Zr3HfSb2As2 (P-6m2)

Zr3HfSb2As2 was built from Zr3TiSb2As2 (P3m1) by rearranging the Ti and Zr atoms into a pattern of space group P3m1, then replacing Ti by Hf.

Method
The geometry is from r2SCAN (VASP, 500 eV cutoff) under symmetry constraints. Single-point runs followed with the hybrid HSE06 (VASP). Values from PBEsol (VASP) follow a separate relaxation.

Computing times, on virtual CPUs of a shared Intel Xeon server
Method | k-points | One run
r2SCAN (VASP) | 9×9×1 | 2.3 min on 8 CPUs
PBEsol (VASP) | 9×9×1 | 1.7 min on 4 CPUs
rMS-RPBEl (VASP) | 9×9×1 | 12 min on 2 CPUs
HSE06 (VASP) | 8×8×1 | 27 min on 16 CPUs
One run is the wall time to compute the 16-atom cell from scratch, at fixed geometry with those k-points, plus any analysis of its bands, orbitals and charges, which differs between methods. HSE06 (VASP) takes its exact exchange from every second k-point along each axis.

HSE06 tends to make a metal's bands too wide and its moments too large, so a GGA is often nearer to measurement. The density of states is a broadened average over interpolated bands, and can be 20% or more from the value at the Fermi level itself.

Structure
The crystal is hexagonal (P-6m2). Its primitive cell in POSCAR format:
Zr3HfSb2As2
1.0
3.9265 0 0
-1.9633 3.4005 0
0 0 26.6225
Zr As Hf Sb
6 4 2 4
Direct
0.3333 0.6667 0.3949
0.3333 0.6667 0.8982
0 0 0.503
0 0 0.6466
0.3333 0.6667 0.2514
0.3333 0.6667 0.7547
0.6667 0.3333 0.1968
0.6667 0.3333 0.7007
0.6667 0.3333 0.4489
0.6667 0.3333 0.9528
0 0 0.0048
0 0 0.1448
0 0 0.3231
0 0 0.8265
0.3333 0.6667 0.0748
0.3333 0.6667 0.5748

Properties
Property | Method and value
Formation energy (eV/atom) | r2SCAN gives −1.089, PBEsol gives −1.000
Volume per atom (Å³) | r2SCAN gives 22.22, PBEsol gives 21.57
Density of states within 0.4 eV of E_F (states/eV per atom) | r2SCAN gives 0.30, HSE06 gives 0.24, PBEsol gives 0.30

It has no band gap in r2SCAN, and the states at the Fermi level are mainly Zr d. It has none in HSE06 either.

Stability
At 0 K, the machine-learned potential SevenNet-0 finds it unstable, with imaginary vibration in a supercell of 64 atoms (down to 26i cm⁻¹).